Relaxed structures: Ca2Ag4ZnGa3

In Ca2Ag4ZnGa3, one Ga atom in 9 (4-fold site) was replaced by Ge or In. All runs used one cell of 30 atoms, in which the atoms and the lattice relaxed.

Ca2Ag4ZnGa3 (C222), relaxed in r2SCAN:
{"group": "C222", "cell": {"a": 6.052, "b": 6.063, "c": 11.143}, "sites": [["Ag", "2a", 0, 0, 0], ["Ag", "2b", 0, 0.5, 0], ["Ag", "4k", 0.25, 0.25, 0.6363], ["Ca", "4k", 0.25, 0.25, 0.2482], ["Ga", "2d", 0, 0, 0.5], ["Ga", "4k", 0.25, 0.25, 0.8639], ["Zn", "2c", 0, 0.5, 0.5]]}

Ca2Ag4ZnGa3 (C222), relaxed in PBEsol:
{"group": "C222", "cell": {"a": 5.99, "b": 6.002, "c": 11.091}, "sites": [["Ag", "2a", 0, 0, 0], ["Ag", "2b", 0, 0.5, 0], ["Ag", "4k", 0.25, 0.25, 0.6374], ["Ca", "4k", 0.25, 0.25, 0.248], ["Ga", "2d", 0, 0, 0.5], ["Ga", "4k", 0.25, 0.25, 0.8641], ["Zn", "2c", 0, 0.5, 0.5]]}

Ge substituting for Ga (4-fold site) in Ca2Ag4ZnGa3 (C222), 1 in 9, relaxed in r2SCAN:
{"group": "C222", "cell": {"a": 6.107, "b": 18.334, "c": 10.972}, "sites": [["Ag", "2a", 0, 0, 0], ["Ag", "2b", 0, 0.5, 0], ["Ag", "4g", 0, 0.1658, 0], ["Ag", "4g", 0, 0.3339, 0], ["Ag", "4k", 0.25, 0.25, 0.6368], ["Ag", "8l", 0.2494, 0.4159, 0.3661], ["Ca", "4k", 0.25, 0.25, 0.249], ["Ca", "8l", 0.2491, 0.0831, 0.7485], ["Ga", "4h", 0, 0.3325, 0.5], ["Ga", "4k", 0.25, 0.25, 0.8665], ["Ga", "8l", 0.2488, 0.4168, 0.136], ["Ge", "2d", 0, 0, 0.5], ["Zn", "2c", 0, 0.5, 0.5], ["Zn", "4h", 0, 0.1688, 0.5]]}

Ge substituting for Ga (4-fold site) in Ca2Ag4ZnGa3 (C222), 1 in 9, relaxed in PBEsol:
{"group": "C222", "cell": {"a": 6.039, "b": 18.099, "c": 10.96}, "sites": [["Ag", "2a", 0, 0, 0], ["Ag", "2b", 0, 0.5, 0], ["Ag", "4g", 0, 0.1659, 0], ["Ag", "4g", 0, 0.3339, 0], ["Ag", "4k", 0.25, 0.25, 0.6382], ["Ag", "8l", 0.2497, 0.4159, 0.3647], ["Ca", "4k", 0.25, 0.25, 0.2485], ["Ca", "8l", 0.2496, 0.0831, 0.7494], ["Ga", "4h", 0, 0.3323, 0.5], ["Ga", "4k", 0.25, 0.25, 0.8663], ["Ga", "8l", 0.2491, 0.4168, 0.136], ["Ge", "2d", 0, 0, 0.5], ["Zn", "2c", 0, 0.5, 0.5], ["Zn", "4h", 0, 0.1687, 0.5]]}

In substituting for Ga (4-fold site) in Ca2Ag4ZnGa3 (C222), 1 in 9, relaxed in r2SCAN:
{"group": "C222", "cell": {"a": 6.085, "b": 18.224, "c": 11.21}, "sites": [["Ag", "2a", 0, 0, 0], ["Ag", "2b", 0, 0.5, 0], ["Ag", "4g", 0, 0.1664, 0], ["Ag", "4g", 0, 0.3337, 0], ["Ag", "4k", 0.25, 0.25, 0.6404], ["Ag", "8l", 0.2367, 0.4119, 0.3602], ["Ca", "4k", 0.25, 0.25, 0.244], ["Ca", "8l", 0.2478, 0.0834, 0.7557], ["Ga", "4h", 0, 0.3294, 0.5], ["Ga", "4k", 0.25, 0.25, 0.8668], ["Ga", "8l", 0.2497, 0.4171, 0.1344], ["In", "2d", 0, 0, 0.5], ["Zn", "2c", 0, 0.5, 0.5], ["Zn", "4h", 0, 0.1683, 0.5]]}

In substituting for Ga (4-fold site) in Ca2Ag4ZnGa3 (C222), 1 in 9, relaxed in PBEsol:
{"group": "C222", "cell": {"a": 6.021, "b": 18.035, "c": 11.159}, "sites": [["Ag", "2a", 0, 0, 0], ["Ag", "2b", 0, 0.5, 0], ["Ag", "4g", 0, 0.1665, 0], ["Ag", "4g", 0, 0.3335, 0], ["Ag", "4k", 0.25, 0.25, 0.6408], ["Ag", "8l", 0.2366, 0.4121, 0.3588], ["Ca", "4k", 0.25, 0.25, 0.244], ["Ca", "8l", 0.2473, 0.0834, 0.7558], ["Ga", "4h", 0, 0.3299, 0.5], ["Ga", "4k", 0.25, 0.25, 0.8664], ["Ga", "8l", 0.2497, 0.417, 0.134], ["In", "2d", 0, 0, 0.5], ["Zn", "2c", 0, 0.5, 0.5], ["Zn", "4h", 0, 0.1679, 0.5]]}
